Trigonal Co3Pb2Te2 from first principles

This crystal was built from Co3Sn2Te2 (R-3m; itself made from Co3Sn2S2 by substitution) by replacing Sn by Pb.

Method
We optimised the atoms and lattice with plane-wave r2SCAN in our DFT code, keeping the symmetry. For comparison we relaxed it with PBEsol (our DFT code), the machine-learned potential MACE-MPA-0 and r2SCAN+rVV10 (our DFT code).

Computing times, on virtual CPUs of a shared Intel Xeon (Granite Rapids) server
Method | k-points | One run
r2SCAN (our DFT code) | 8×8×8 | 3.1 min on 1 CPU
r2SCAN (VASP) | 8×8×8 | not given
PBEsol (our DFT code) | 8×8×8 | 2.3 min on 1 CPU
r2SCAN+rVV10 (our DFT code) | 8×8×8 | 2.1 min on 1 CPU
MACE-MPA-0 | n/a | under 1 s on 1 CPU
One run is the wall time to compute the 7-atom cell from scratch, at fixed geometry with those k-points, plus any analysis of its bands, orbitals and charges, which differs between methods.

A machine-learned potential finds that this structure, once disturbed, distorts and gains at least 8 meV per atom. The properties listed below are for a state with no moment on Co. The density of states is a broadened average over interpolated bands, and can be 20% or more from the value at the Fermi level itself. A review of the runs doubts the density of states, as the average over energy may be far from the value at the Fermi level itself, and can even change the other way.

Structure
Trigonal, R-3m (No. 166, hexagonal axes), with a = 5.562 Å, c = 15.832 Å
Co 9d (0, 1/2, 1/2)
Pb 3b (0, 0, 1/2), 3a (0, 0, 0)
Te 6c (0, 0, 0.2828)

Properties
Method | Formation energy (eV/atom) | Volume per atom (Å³) | Bulk modulus (GPa) | Density of states at E_F (states/eV per atom)
r2SCAN | 0.237 | 20.19 | n/a | 0.60
PBEsol | 0.120 | 19.27 | n/a | 1.03
MACE-MPA-0 | 0.114 | 21.22 | 44 | n/a
r2SCAN+rVV10 | 0.223 | 19.73 | n/a | 0.59

It has no band gap in r2SCAN, and the states at the Fermi level are mainly Co d.

Stability
At 0 K, MACE-MPA-0 finds it unstable, with imaginary vibration at the zone centre (down to 31i cm⁻¹). In r2SCAN it is unstable against its elements.